Crystal record: Ta2Ti2Mo5 (Fmm2)

This crystal was built from Nb4Mo5 (Fmmm) by replacing Nb by Ti, then replacing 50% of the Ti by Ta in an ordered pattern.

The geometry is from r2SCAN (VASP, 450 eV cutoff) under symmetry constraints. Values from PBEsol (GPAW) and the machine-learned potential PET-OMat-S follow a separate relaxation.

Computing times, on virtual CPUs of a shared Intel Xeon server
Method | k-points | One run
r2SCAN (VASP) | 8×8×8 | not given
r2SCAN (GPAW) | 8×8×8 | 19 min on 8 CPUs
PBEsol (GPAW) | 8×8×8 | 4.8 min on 8 CPUs
SCAN+rVV10 (VASP) | 8×8×8 | not given
PET-OMat-S | n/a | under 1 s on 1 CPU
One run is the wall time to compute the 9-atom cell from scratch, at fixed geometry with those k-points, plus any analysis of its bands, orbitals and charges, which differs between methods.

The density of states is a broadened average over interpolated bands, and can be 20% or more from the value at the Fermi level itself.

The crystal is orthorhombic (Fmm2). Its primitive cell in fractional coordinates:
a, b, c = 4.565, 5.289, 7.09 Å; α, β, γ = 82.01°, 108.78°, 115.56°
Ti 0.6757 0.6811 0.6703
Ti 0.0054 0.6811 0.3297
Ta 0.3252 0.319 0.3314
Ta 0.9938 0.319 0.6686
Mo 0.9994 0.9988 0
Mo 0.6643 0.3286 0
Mo 0.3341 0.6682 0
Mo 0.6633 0.0021 0.3245
Mo 0.3388 0.0021 0.6755

At 0 K, PET-OMat-S finds no imaginary vibration in a supercell of 72 atoms. Its r2SCAN energy of mixing from Ti4Mo5 and Ta4Mo5 in the Fmmm structure is +5 meV/atom.

Property | r2SCAN | PBEsol | PET-OMat-S
Formation energy (eV/atom) | −0.105 | −0.112 | −0.106
Volume per atom (Å³) | 16.25 | 15.83 | 16.37
Bulk modulus (GPa) | n/a | n/a | 196
Density of states within 0.4 eV of E_F (states/eV per atom) | 0.92 | 0.95 | n/a

It has no band gap in r2SCAN, and the states at the Fermi level are mainly Mo d and Ti d.